Trigonal AuCu3O2 from first principles

AuCu3O2 was built from AgCu3O2 (R-3m; itself made from Cu2O by substitution) by replacing Ag by K, then replacing K by Au. Relaxed with PBEsol (Quantum ESPRESSO) in place of PBEsol (GPAW), this cell has proportions that differ by 4%, so its geometry is uncertain.

The geometry is from PBEsol (GPAW, 800 eV cutoff) under symmetry constraints. Values from the machine-learned potential MACE-MPA-0 follow a separate relaxation.

Computing times, on virtual CPUs of a shared server
Method | k-points | One run
PBEsol (GPAW) | 8×8×8 | 2.7 min on 2 CPUs
TPSS (VASP) | 8×8×8 | not given
MACE-MPA-0 | n/a | under 1 s on 1 CPU
One run is the wall time to compute the 6-atom cell from scratch, at fixed geometry with those k-points, plus any analysis of its bands, orbitals and charges, which differs between methods.

The crystal is trigonal (R-3m). Its primitive cell in JSON:
{"lattice_angstrom": [[2.8679, 1.6558, 2.9086], [-2.8679, 1.6558, 2.9086], [0.0, -3.3116, 2.9086]], "species": ["O", "O", "Cu", "Cu", "Cu", "Au"], "fractional": [[0.2606, 0.2606, 0.2606], [0.7394, 0.7394, 0.7394], [0.0, 0.0, 0.5], [0.5, 0.0, 0.0], [0.0, 0.5, 0.0], [0.5, 0.5, 0.5]]}

Method | Formation energy (eV/atom) | Volume per atom (Å³) | Bulk modulus (GPa)
PBEsol | −0.231 | 13.81 | n/a
MACE-MPA-0 | −0.377 | 14.27 | 89

It has no band gap in PBEsol. Local-orbital WC in the program SIESTA has no result, as it relaxes the crystal to another structure.

At 0 K, MACE-MPA-0 finds a vibration that is very soft or unstable.